Relaxed structures: Fe2CoNi5

A uniaxial stress strained Fe2CoNi5 along [001]. Positive strain is tensile. The atoms and the rest of the lattice relaxed, so that the only stress is the imposed one.

Fe2CoNi5 (Pmmm), -2.4% uniaxial strain along [001], spin-polarized, relaxed in PBEsol (VASP):
{"group": "Pmmm", "cell": {"a": 3.506, "b": 3.552, "c": 6.756}, "sites": [["Co", "1d", 0.5, 0, 0.5], ["Fe", "2q", 0, 0, 0.2527], ["Ni", "1b", 0.5, 0, 0], ["Ni", "1e", 0, 0.5, 0], ["Ni", "1g", 0, 0.5, 0.5], ["Ni", "2t", 0.5, 0.5, 0.2506]]}

Fe2CoNi5 (Pmmm), -1.2% uniaxial strain along [001], spin-polarized, relaxed in PBEsol (VASP):
{"group": "Pmmm", "cell": {"a": 3.486, "b": 3.538, "c": 6.839}, "sites": [["Co", "1d", 0.5, 0, 0.5], ["Fe", "2q", 0, 0, 0.2526], ["Ni", "1b", 0.5, 0, 0], ["Ni", "1e", 0, 0.5, 0], ["Ni", "1g", 0, 0.5, 0.5], ["Ni", "2t", 0.5, 0.5, 0.2506]]}

Fe2CoNi5 (Pmmm), +1.2% uniaxial strain along [001], spin-polarized, relaxed in PBEsol (VASP):
{"group": "Pmmm", "cell": {"a": 3.448, "b": 3.516, "c": 7.005}, "sites": [["Co", "1d", 0.5, 0, 0.5], ["Fe", "2q", 0, 0, 0.2524], ["Ni", "1b", 0.5, 0, 0], ["Ni", "1e", 0, 0.5, 0], ["Ni", "1g", 0, 0.5, 0.5], ["Ni", "2t", 0.5, 0.5, 0.2505]]}

Fe2CoNi5 (Pmmm), +2.4% uniaxial strain along [001], spin-polarized, relaxed in PBEsol (VASP):
{"group": "Pmmm", "cell": {"a": 3.429, "b": 3.507, "c": 7.088}, "sites": [["Co", "1d", 0.5, 0, 0.5], ["Fe", "2q", 0, 0, 0.2523], ["Ni", "1b", 0.5, 0, 0], ["Ni", "1e", 0, 0.5, 0], ["Ni", "1g", 0, 0.5, 0.5], ["Ni", "2t", 0.5, 0.5, 0.2504]]}

Fe2CoNi5 (Pmmm), +2.4% uniaxial strain along [001], other dimensions held, spin-polarized, relaxed in PBEsol (VASP):
{"group": "Pmmm", "cell": {"a": 3.467, "b": 3.527, "c": 7.088}, "sites": [["Co", "1d", 0.5, 0, 0.5], ["Fe", "2q", 0, 0, 0.2524], ["Ni", "1b", 0.5, 0, 0], ["Ni", "1e", 0, 0.5, 0], ["Ni", "1g", 0, 0.5, 0.5], ["Ni", "2t", 0.5, 0.5, 0.2505]]}
